Crystal record: Mg3La3RuPd2 (P-62m)

Mg3La3RuPd2 was built from Mg3La3IrPd2 (P-62m) by replacing Ir by Ru.

How was it computed?
We optimised the atoms and lattice with plane-wave r2SCAN in our DFT code, keeping the symmetry. We then ran the hybrid HSE06 (our DFT code) and the hybrid HISS+SOC (our DFT code) on the result. For comparison we relaxed it with PBEsol (our DFT code).

Computing times, on virtual CPUs of a shared AMD EPYC server
Method | k-points | One run
r2SCAN (our DFT code) | 5×5×8 | 89 s on 1 CPU
r2SCAN (VASP) | 5×5×8 | not given
PBEsol (our DFT code) | 5×5×8 | 47 s on 1 CPU
r2SCAN+rVV10 (our DFT code) | 5×5×8 | 64 s on 1 CPU
HSE06 (our DFT code) | 5×5×8 | 2.8 min on 8 CPUs
HISS+SOC (our DFT code) | 5×5×8 | 13 min on 16 CPUs
One run is the wall time to compute the 9-atom cell from scratch, at fixed geometry with those k-points, plus any analysis of its bands, orbitals and charges, which differs between methods.

HSE06 tends to make a metal's bands too wide and its moments too large, so a GGA is often nearer to measurement. HISS+SOC tends to make a metal's bands too wide and its moments too large, so a GGA is often nearer to measurement. HISS is a doubly range-separated hybrid on PBE, with exact exchange only at middle range. The density of states is a broadened average over interpolated bands, and can be 20% or more from the value at the Fermi level itself.

Where are the atoms?
The crystal is hexagonal (P-62m). Its primitive cell in JSON:
{"lattice_angstrom": [[7.5616, 0.0, 0.0], [-3.7808, 6.5485, 0.0], [0.0, 0.0, 4.2881]], "species": ["Mg", "Mg", "Mg", "Pd", "Pd", "La", "La", "La", "Ru"], "fractional": [[0.0, 0.2339, 0.5], [0.2339, 0.0, 0.5], [0.7661, 0.7661, 0.5], [0.6667, 0.3333, 0.5], [0.3333, 0.6667, 0.5], [0.0, 0.5978, 0.0], [0.5978, 0.0, 0.0], [0.4022, 0.4022, 0.0], [0.0, 0.0, 0.0]]}

What does the calculation predict?
Method | Formation energy (eV/atom) | Volume per atom (Å³) | Density of states at E_F (states/eV per atom)
r2SCAN | −0.494 | 23.59 | 0.66
HSE06 | n/a | n/a | 0.57
PBEsol | −0.447 | 22.71 | 0.71
HISS+SOC | n/a | n/a | 0.56

It has no band gap in r2SCAN. It has none in HSE06 or HISS+SOC either.

What is known of its stability?
At 0 K, the machine-learned potential PET-OMat-S finds no imaginary vibration in a supercell of 18 atoms.